Relaxed structures: NaRhS2

In NaRhS2, every S atom was replaced by Se or Te. Each began in the structure of NaRhS2, and the atoms and the lattice relaxed within its symmetry.

NaRhS2 (R-3m), relaxed in LDA (our DFT code):
{"group": "R-3m", "cell": {"a": 3.573, "c": 18.218}, "sites": [["Na", "3a", 0, 0, 0], ["Rh", "3b", 0, 0, 0.5], ["S", "6c", 0, 0, 0.2297]]}

NaRhS2 (R-3m), relaxed in r2SCAN+D3(BJ)-ATM (our DFT code):
{"group": "R-3m", "cell": {"a": 3.598, "c": 18.584}, "sites": [["Na", "3a", 0, 0, 0], ["Rh", "3b", 0, 0, 0.5], ["S", "6c", 0, 0, 0.231]]}

NaRhS2 (R-3m), relaxed in TM (VASP):
{"group": "R-3m", "cell": {"a": 3.603, "c": 18.531}, "sites": [["Na", "3a", 0, 0, 0], ["Rh", "3b", 0, 0, 0.5], ["S", "6c", 0, 0, 0.2311]]}

NaRhS2 (R-3m), relaxed in HISS (our DFT code):
{"group": "R-3m", "cell": {"a": 3.573, "c": 18.989}, "sites": [["Na", "3a", 0, 0, 0], ["Rh", "3b", 0, 0, 0.5], ["S", "6c", 0, 0, 0.2297]]}

NaRhS2 (R-3m), relaxed in HSE06 (VASP):
{"group": "R-3m", "cell": {"a": 3.587, "c": 18.899}, "sites": [["Na", "3a", 0, 0, 0], ["Rh", "3b", 0, 0, 0.5], ["S", "6c", 0, 0, 0.2294]]}

NaRhSe2 (R-3m), relaxed in LDA (our DFT code):
{"group": "R-3m", "cell": {"a": 3.737, "c": 19.197}, "sites": [["Na", "3a", 0, 0, 0], ["Rh", "3b", 0, 0, 0.5], ["Se", "6c", 0, 0, 0.23]]}

NaRhSe2 (R-3m), relaxed in TM (VASP):
{"group": "R-3m", "cell": {"a": 3.766, "c": 19.508}, "sites": [["Na", "3a", 0, 0, 0], ["Rh", "3b", 0, 0, 0.5], ["Se", "6c", 0, 0, 0.2311]]}

NaRhSe2 (R-3m), relaxed in HISS (our DFT code):
{"group": "R-3m", "cell": {"a": 3.738, "c": 20.038}, "sites": [["Na", "3a", 0, 0, 0], ["Rh", "3b", 0, 0, 0.5], ["Se", "6c", 0, 0, 0.2297]]}

NaRhTe2 (R-3m), relaxed in LDA (our DFT code):
{"group": "R-3m", "cell": {"a": 3.984, "c": 20.992}, "sites": [["Na", "3a", 0, 0, 0], ["Rh", "3b", 0, 0, 0.5], ["Te", "6c", 0, 0, 0.2285]]}

NaRhTe2 (R-3m), relaxed in r2SCAN+D3(BJ)-ATM (our DFT code):
{"group": "R-3m", "cell": {"a": 4.024, "c": 21.268}, "sites": [["Na", "3a", 0, 0, 0], ["Rh", "3b", 0, 0, 0.5], ["Te", "6c", 0, 0, 0.2297]]}

NaRhTe2 (R-3m), relaxed in HISS (our DFT code):
{"group": "R-3m", "cell": {"a": 3.998, "c": 21.863}, "sites": [["Na", "3a", 0, 0, 0], ["Rh", "3b", 0, 0, 0.5], ["Te", "6c", 0, 0, 0.2278]]}

NaRhSe2 (R-3m), held on the lattice of NaRhS2, relaxed in r2SCAN (our DFT code):
{"group": "R-3m", "cell": {"a": 3.609, "c": 18.766}, "sites": [["Na", "3a", 0, 0, 0], ["Rh", "3b", 0, 0, 0.5], ["Se", "6c", 0, 0, 0.2358]]}

NaRhSe2 (R-3m), held on the lattice of NaRhS2, relaxed in PBEsol (VASP):
{"group": "R-3m", "cell": {"a": 3.599, "c": 18.55}, "sites": [["Na", "3a", 0, 0, 0], ["Rh", "3b", 0, 0, 0.5], ["Se", "6c", 0, 0, 0.235]]}

NaRhSe2 (R-3m), held on the lattice of NaRhS2, relaxed in LDA (our DFT code):
{"group": "R-3m", "cell": {"a": 3.573, "c": 18.217}, "sites": [["Na", "3a", 0, 0, 0], ["Rh", "3b", 0, 0, 0.5], ["Se", "6c", 0, 0, 0.2359]]}

NaRhSe2 (R-3m), held on the lattice of NaRhS2, relaxed in TM (VASP):
{"group": "R-3m", "cell": {"a": 3.603, "c": 18.532}, "sites": [["Na", "3a", 0, 0, 0], ["Rh", "3b", 0, 0, 0.5], ["Se", "6c", 0, 0, 0.2364]]}

NaRhSe2 (R-3m), held on the lattice of NaRhS2, relaxed in HISS (our DFT code):
{"group": "R-3m", "cell": {"a": 3.573, "c": 18.989}, "sites": [["Na", "3a", 0, 0, 0], ["Rh", "3b", 0, 0, 0.5], ["Se", "6c", 0, 0, 0.235]]}

NaRhSe2 (R-3m), held on the lattice of NaRhS2, relaxed in HSE06 (VASP):
{"group": "R-3m", "cell": {"a": 3.587, "c": 18.896}, "sites": [["Na", "3a", 0, 0, 0], ["Rh", "3b", 0, 0, 0.5], ["Se", "6c", 0, 0, 0.235]]}
